SrCa3Zn4O8 (Pm)

This crystal was derived from SrZnO2 (Pnma) by replacing 75% of the Sr by Ca in an ordered pattern.

Method
The geometry is from r2SCAN (VASP, 520 eV cutoff) under symmetry constraints. Single-point runs followed with the hybrid HSE06 (VASP). Values from PBEsol (VASP) follow a separate relaxation.

Computing times, on virtual CPUs of a shared Intel Xeon server
Method | k-points | One run
r2SCAN (VASP) | 5×8×3 | 3.3 min on 12 CPUs
PBEsol (VASP) | 5×8×3 | 4.9 min on 2 CPUs
HSE06 (VASP) | 3×5×2 | 15 min on 16 CPUs
One run is the wall time to compute the 16-atom cell from scratch, at fixed geometry with those k-points, plus any analysis of its bands, orbitals and charges, which differs between methods.

Properties
Property | Method and value
Band gap (eV) | r2SCAN gives 2.72, HSE06 gives 3.78, PBEsol gives 2.05
Formation energy (eV/atom) | r2SCAN gives −2.392, PBEsol gives −2.222
Volume per atom (Å³) | r2SCAN gives 12.46, PBEsol gives 12.21
Harmonic-mean electron mass (m_e) | r2SCAN gives 0.355, PBEsol gives 0.326

In r2SCAN the gap is nearly direct; the valence edge is mainly O p and Zn d; the conduction edge is mainly Zn s and O s.

Stability
At 0 K, the machine-learned potential MACE-MPA-0 finds no imaginary vibration in a supercell of 32 atoms. Its r2SCAN energy of mixing from SrZnO2 and CaZnO2 in the Pnma structure is +11 meV/atom.

Structure
The crystal is monoclinic (Pm). Its primitive cell in POSCAR format:
SrCa3Zn4O8
1.0
5.6733 0 0.0242
0 3.2307 0
0.0468 0 10.8799
O Zn Sr Ca
8 4 1 3
Direct
0.5943 0.25 0.2404
0.3993 0.75 0.764
0.913 0.75 0.7485
0.0973 0.25 0.2544
0.7526 0.25 0.9782
0.2462 0.75 0.0242
0.7425 0.75 0.4657
0.2417 0.25 0.5232
0.8517 0.25 0.3795
0.1553 0.75 0.6194
0.6435 0.75 0.8893
0.3556 0.25 0.1134
0.6467 0.25 0.6386
0.3595 0.75 0.357
0.8643 0.75 0.1401
0.1363 0.25 0.8639

Sr has 7 O at 2.52 to 2.63 Å; Ca has 7 O at 2.41 to 2.51 Å; Zn has 4 O at 1.94 to 2.16 Å.